Relaxed structures: TiNb

The outermost plane of Nb on both faces of a (110) film of TiNb was replaced by Fe, Zn or Ta. The film has 12 atoms in its cell. They relaxed, at the in-plane lattice that an earlier step gave it.

A (110) film of TiNb, about 14 Å thick, relaxed in PBEsol:
12
Lattice="3.2243 0 0 0 4.5599 0 0 0 24.4002" pbc="T T F"
Nb 1.612 0 6.633
Ti 0 2.28 6.567
Nb 1.612 2.28 8.697
Ti 0 0 8.788
Ti 0 2.28 10.975
Nb 1.612 0 11.113
Nb 1.612 2.28 13.287
Ti 0 0 13.425
Ti 0 2.28 15.612
Nb 1.612 0 15.703
Ti 0 0 17.833
Nb 1.612 2.28 17.767

A (110) film of TiNb, about 14 Å thick, with Fe for the outermost Nb, spin-polarized, relaxed in PBEsol:
12
Lattice="3.2243 0 0 0 4.5599 0 0 0 24.2656" pbc="T T F"
Ti 0 2.28 6.654
Fe 1.612 0 6.928
Ti 0 0 8.641
Nb 1.612 2.28 8.753
Ti 0 2.28 10.954
Nb 1.612 0 11.055
Nb 1.612 2.28 13.21
Ti 0 0 13.311
Nb 1.612 0 15.513
Ti 0 2.28 15.624
Fe 1.612 2.28 17.338
Ti 0 0 17.612

A (110) film of TiNb, about 14 Å thick, with Zn for the outermost Nb, relaxed in PBEsol:
12
Lattice="3.2243 0 0 0 4.5599 0 0 0 24.2656" pbc="T T F"
Zn 1.612 0 6.643
Ti 0 2.28 6.57
Nb 1.612 2.28 8.596
Ti 0 0 8.77
Ti 0 2.28 10.821
Nb 1.612 0 11.065
Nb 1.612 2.28 13.2
Ti 0 0 13.444
Ti 0 2.28 15.495
Nb 1.612 0 15.669
Zn 1.612 2.28 17.622
Ti 0 0 17.696

A (110) film of TiNb, about 14 Å thick, with Ta for the outermost Nb, relaxed in PBEsol:
12
Lattice="3.2243 0 0 0 4.5599 0 0 0 24.2656" pbc="T T F"
Ti 0 2.28 6.443
Ta 1.612 0 6.6
Nb 1.612 2.28 8.57
Ti 0 0 8.763
Ti 0 2.28 10.884
Nb 1.612 0 11.077
Nb 1.612 2.28 13.188
Ti 0 0 13.382
Ti 0 2.28 15.503
Nb 1.612 0 15.696
Ta 1.612 2.28 17.666
Ti 0 0 17.823
